Relaxed structures: InVO4

Films of InVO4 with (001) faces were cut to different thicknesses. Each has the bulk's composition, and bare surfaces. The in-plane lattice was held at the bulk's, and all atoms relaxed.

The (001) surface of InVO4 (P2/c), 4.9 Å film, relaxed in r2SCAN (VASP):
12
Lattice="4.7446 0 0 0 5.6356 0 0 0 17.4661" pbc="T T F"
O 1.579 2.854 6.408
O 0.861 5.534 6.613
V 1.665 4.254 7.382
In 0.532 1.587 7.705
O 3.215 4.764 7.874
O 3.453 1.961 8.587
O 0.926 3.675 8.879
O 1.163 0.871 9.593
In 3.846 4.049 9.761
V 2.713 1.381 10.085
O 3.518 0.102 10.853
O 2.799 2.781 11.058

The (001) surface of InVO4 (P2/c), 4.9 Å film, relaxed in PBEsol (VASP):
12
Lattice="4.7394 0 0 0 5.6315 0 0 0 17.4661" pbc="T T F"
O 1.577 2.841 6.414
O 0.841 5.507 6.615
V 1.65 4.238 7.398
In 0.547 1.57 7.709
O 3.202 4.761 7.868
O 3.453 1.954 8.564
O 0.921 3.677 8.902
O 1.171 0.87 9.598
In 3.827 4.061 9.757
V 2.724 1.393 10.068
O 3.533 0.124 10.851
O 2.797 2.791 11.052

The (001) surface of InVO4 (P2/c), 4.9 Å film, relaxed in HSE06 (VASP):
12
Lattice="4.73 0 0 0 5.6341 0 0 0 17.4661" pbc="T T F"
O 1.544 2.861 6.413
O 0.867 5.537 6.623
V 1.646 4.25 7.376
In 0.537 1.584 7.709
O 3.19 4.722 7.863
O 3.454 1.933 8.596
O 0.911 3.701 8.87
O 1.175 0.912 9.603
In 3.828 4.05 9.757
V 2.719 1.384 10.09
O 3.498 0.098 10.843
O 2.821 2.773 11.054

The (001) surface of InVO4 (P2/c), 7.4 Å film, relaxed in r2SCAN (VASP):
18
Lattice="4.7446 0 0 0 5.6356 0 0 0 19.9279" pbc="T T F"
O 1.318 2.395 6.632
O 1.195 5.022 6.783
In 4.662 0.995 7.457
V 1.986 3.749 7.53
O 3.52 4.816 7.981
O 3.198 2.194 8.462
O 1.194 3.467 9.061
O 0.997 0.726 9.282
V 2.144 1.829 9.964
In 4.516 4.649 9.964
O 3.29 0.726 10.646
O 3.093 3.467 10.867
O 1.089 2.194 11.466
O 0.767 4.816 11.947
V 2.301 3.749 12.398
In 4.37 0.995 12.471
O 3.092 5.022 13.145
O 2.969 2.395 13.296

The (001) surface of InVO4 (P2/c), 7.4 Å film, relaxed in PBEsol (VASP):
18
Lattice="4.7394 0 0 0 5.6315 0 0 0 19.9279" pbc="T T F"
O 1.306 2.384 6.639
O 1.192 5.008 6.804
In 4.653 0.99 7.467
V 1.986 3.731 7.537
O 3.52 4.818 7.988
O 3.19 2.206 8.456
O 1.195 3.465 9.067
O 0.994 0.735 9.291
V 2.141 1.84 9.964
In 4.511 4.653 9.964
O 3.289 0.735 10.637
O 3.087 3.465 10.861
O 1.092 2.206 11.471
O 0.762 4.818 11.94
V 2.297 3.731 12.39
In 4.368 0.99 12.461
O 3.09 5.008 13.124
O 2.976 2.384 13.289

The (001) surface of InVO4 (P2/c), 7.4 Å film, relaxed in HSE06 (VASP):
18
Lattice="4.73 0 0 0 5.6341 0 0 0 19.9279" pbc="T T F"
O 1.294 2.402 6.658
O 1.211 5.009 6.801
In 4.638 0.985 7.472
V 1.971 3.742 7.539
O 3.519 4.817 7.989
O 3.182 2.191 8.476
O 1.199 3.481 9.06
O 1.001 0.738 9.288
V 2.137 1.817 9.964
In 4.502 4.644 9.964
O 3.273 0.738 10.64
O 3.075 3.481 10.868
O 1.092 2.191 11.452
O 0.755 4.817 11.939
V 2.303 3.742 12.389
In 4.366 0.985 12.456
O 3.063 5.009 13.127
O 2.98 2.402 13.269

The (001) surface of InVO4 (P2/c), 9.8 Å film, relaxed in r2SCAN (VASP):
24
Lattice="4.7446 0 0 0 5.6356 0 0 0 22.3897" pbc="T T F"
O 1.427 2.495 6.613
O 1.155 5.131 6.686
In 0.034 1.119 7.479
V 1.967 3.908 7.491
O 3.499 4.938 7.906
O 3.309 2.283 8.516
O 1.212 3.626 9.011
O 1.069 0.831 9.299
In 4.333 4.602 9.859
V 2.32 1.857 9.968
O 3.354 0.703 10.714
O 3.071 3.364 10.934
O 1.125 2.271 11.456
O 0.842 4.933 11.676
V 1.876 3.779 12.421
In 4.608 1.034 12.53
O 3.127 4.805 13.091
O 2.984 2.009 13.379
O 0.887 3.353 13.874
O 0.697 0.697 14.484
V 2.228 1.728 14.899
In 4.162 4.516 14.911
O 3.041 0.505 15.703
O 2.768 3.141 15.776

The (001) surface of InVO4 (P2/c), 9.8 Å film, relaxed in PBEsol (VASP):
24
Lattice="4.7394 0 0 0 5.6315 0 0 0 22.3897" pbc="T T F"
O 1.409 2.46 6.629
O 1.147 5.089 6.717
In 0.023 1.094 7.495
V 1.966 3.866 7.51
O 3.492 4.932 7.917
O 3.294 2.289 8.511
O 1.207 3.601 9.029
O 1.065 0.815 9.314
In 4.323 4.595 9.863
V 2.311 1.853 9.97
O 3.355 0.708 10.711
O 3.062 3.361 10.935
O 1.129 2.27 11.454
O 0.836 4.923 11.678
V 1.88 3.779 12.42
In 4.607 1.037 12.527
O 3.126 4.816 13.076
O 2.984 2.03 13.361
O 0.897 3.343 13.879
O 0.699 0.699 14.472
V 2.226 1.766 14.879
In 4.168 4.538 14.895
O 3.044 0.543 15.673
O 2.783 3.171 15.761
